Relaxed structures: TiO2

One point defect at a time was put into TiO2: O vacancy; Ti vacancy; H interstitial. The perfect cell has 24 atoms. Its lattice was held, and the atoms relaxed.

A neutral O vacancy in TiO2 (P42/mnm), 24-atom cell, spin-polarized, relaxed in PBEsol (VASP):
{"group": "Imm2", "cell": {"a": 6.497, "b": 11.77, "c": 6.497}, "sites": [["O", "2a", 0, 0, 0.3442], ["O", "2b", 0, 0.5, 0.299], ["O", "2b", 0, 0.5, 0.7035], ["O", "4d", 0, 0.2519, 0.6938], ["O", "4d", 0, 0.2601, 0.292], ["O", "8e", 0.1924, 0.1193, 0.9974], ["O", "8e", 0.2027, 0.3747, 0.0009], ["Ti", "2a", 0, 0, 0.0604], ["Ti", "2b", 0, 0.5, 0.0038], ["Ti", "4d", 0, 0.1473, 0.4763], ["Ti", "4d", 0, 0.25, 0.9865], ["Ti", "4d", 0, 0.3829, 0.5018]]}

A neutral H interstitial in TiO2 (P42/mnm), 24-atom cell, spin-polarized, relaxed in PBEsol (VASP):
25
Lattice="-4.5943 4.5943 0 -4.5943 -4.5943 0 4.5943 0 5.8852" pbc="T T T"
Ti -2.415 2.352 0.012
O -3.275 -3.116 1.455
O -1.24 -1.525 1.455
O -6.016 -1.436 1.455
Ti -4.621 -0.084 1.455
Ti -0.047 0.199 1.455
O -3.387 1.471 1.455
H -5.042 2.457 1.455
O -3.697 -0.888 2.924
O 0.867 -0.838 2.916
O -5.598 0.856 2.922
O -1.021 0.879 2.925
Ti -2.415 2.352 2.898
Ti -2.384 -2.366 3.03
O -1.436 -1.429 4.401
Ti -4.696 -0.026 4.398
Ti -0.101 -0.026 4.397
O -3.308 1.41 4.375
O 1.286 1.41 4.42
O -1.436 3.165 4.394
Ti -2.384 2.228 5.765
O 0.897 -0.888 5.871
O -3.727 -0.838 5.879
O -1.004 0.856 5.873
O 3.573 0.879 5.87
